Relaxed structures: SnBiSbTe4

In SnBiSbTe4, one Bi atom in 4 was replaced by Zn or Pb. All runs used one cell of 28 atoms, in which the atoms and the lattice relaxed.

Zn substituting for Bi in SnBiSbTe4 (R3m), 1 in 4, relaxed in rev-vdW-DF2 (VASP):
{"group": "R3m", "cell": {"a": 8.722, "c": 41.769}, "sites": [["Bi", "9b", 0.0037, 0.5018, 0.0748], ["Sb", "3a", 0, 0, 0.9245], ["Sb", "9b", 0.1668, 0.3335, 0.2615], ["Sn", "3a", 0, 0, 0.4952], ["Sn", "9b", 0.1668, 0.3336, 0.8358], ["Te", "3a", 0, 0, 0.2137], ["Te", "3a", 0, 0, 0.3647], ["Te", "3a", 0, 0, 0.6345], ["Te", "3a", 0, 0, 0.7904], ["Te", "9b", 0.0011, 0.5006, 0.3664], ["Te", "9b", 0.0034, 0.5017, 0.6344], ["Te", "9b", 0.0037, 0.5018, 0.2132], ["Te", "9b", 0.0115, 0.5058, 0.7892], ["Zn", "3a", 0, 0, 0.0516]]}

Pb substituting for Bi in SnBiSbTe4 (R3m), 1 in 4, relaxed in rev-vdW-DF2 (VASP):
{"group": "R3m", "cell": {"a": 8.773, "c": 41.736}, "sites": [["Bi", "9b", 0.1682, 0.3364, 0.405], ["Pb", "3a", 0, 0, 0.0731], ["Sb", "3a", 0, 0, 0.9258], ["Sb", "9b", 0.1672, 0.3344, 0.2604], ["Sn", "3a", 0, 0, 0.5], ["Sn", "9b", 0.1673, 0.3346, 0.8344], ["Te", "3a", 0, 0, 0.2129], ["Te", "3a", 0, 0, 0.3637], ["Te", "3a", 0, 0, 0.634], ["Te", "3a", 0, 0, 0.7891], ["Te", "9b", 0.0005, 0.5002, 0.6337], ["Te", "9b", 0.0026, 0.5013, 0.3634], ["Te", "9b", 0.167, 0.3341, 0.5466], ["Te", "9b", 0.1684, 0.3368, 0.1236]]}
